Relaxed structures: BaTiO3

Shear strain was applied to BaTiO3 between [001] and [110]. The strain is the decrease of the right angle between them, in hundredths of a radian. Only the atoms relaxed in the strained cells.

BaTiO3 (Pm-3m), +0.75% shear strain between [001] and [110], relaxed in PBEsol (VASP):
{"group": "C2/m", "cell": {"a": 5.635, "b": 5.635, "c": 3.984, "beta": 90.43}, "sites": [["Ba", "2d", 0, 0.5, 0.5], ["O", "2c", 0, 0, 0.5], ["O", "4e", 0.25, 0.25, 0], ["Ti", "2a", 0, 0, 0]]}

BaTiO3 (Pm-3m), +1.5% shear strain between [001] and [110], relaxed in PBEsol (VASP):
{"group": "C2/m", "cell": {"a": 5.635, "b": 5.635, "c": 3.984, "beta": 90.86}, "sites": [["Ba", "2d", 0, 0.5, 0.5], ["O", "2c", 0, 0, 0.5], ["O", "4e", 0.25, 0.25, 0], ["Ti", "2a", 0, 0, 0]]}

BaTiO3 (Pm-3m), +2.25% shear strain between [001] and [110], relaxed in PBEsol (VASP):
{"group": "C2/m", "cell": {"a": 5.635, "b": 5.635, "c": 3.985, "beta": 91.29}, "sites": [["Ba", "2d", 0, 0.5, 0.5], ["O", "2c", 0, 0, 0.5], ["O", "4e", 0.25, 0.25, 0], ["Ti", "2a", 0, 0, 0]]}
